MgCd2ZnS4 (P3m1)

MgCd2ZnS4 was built from MgCd2ZnO4 (P3m1; itself made from ZnO by substitution) by replacing O by S.

Method
Structure relaxed by PBEsol in the program GPAW. Also run on that structure: the hybrid PBE0 (VASP). Relaxed separately: the machine-learned potential MACE-MPA-0+D3(BJ).

Computing times, on virtual CPUs of a shared server
Method | k-points | One run
PBEsol (GPAW) | 7×7×2 | 3.9 min on 2 CPUs
PBE0 (VASP) | 4×4×1 | not given
MACE-MPA-0+D3(BJ) | n/a | under 1 s on 1 CPU
One run is the wall time to compute the 8-atom cell from scratch, at fixed geometry with those k-points, plus any analysis of its bands, orbitals and charges, which differs between methods.

The formation energy's elemental references include the S8 molecule.

Structure
The crystal is trigonal (P3m1). Its primitive cell in fractional coordinates:
a, b, c = 4.003, 4.003, 13.114 Å; α, β, γ = 90°, 90°, 120°
S 0 0 0.5542
S 0.6667 0.3333 0.8015
S 0 0 0.0643
S 0.6667 0.3333 0.326
Mg 0 0 0.7414
Zn 0.6667 0.3333 0.5032
Cd 0.6667 0.3333 0.993
Cd 0 0 0.2558

Mg has 4 S at 2.44 to 2.46 Å; Zn has 4 S at 2.32 to 2.41 Å; Cd has 4 S at 2.49 to 2.51 Å.

Stability
At 0 K, MACE-MPA-0+D3(BJ) finds no imaginary vibration in a supercell of 32 atoms.

Properties
Property | Method and value
Band gap (eV) | PBEsol gives 1.45, PBE0 gives 3.41
Formation energy (eV/atom) | PBEsol gives −0.863, MACE-MPA-0+D3(BJ) gives −0.914
Volume per atom (Å³) | PBEsol gives 22.75, MACE-MPA-0+D3(BJ) gives 23.07
Bulk modulus (GPa) | MACE-MPA-0+D3(BJ) gives 60
Harmonic-mean electron mass (m_e) | PBEsol gives 0.160
Harmonic-mean hole mass (m_e) | PBEsol gives 0.47

In PBEsol the gap is direct; the valence edge is mainly S p; the conduction edge is mainly S s, Zn s and Cd s.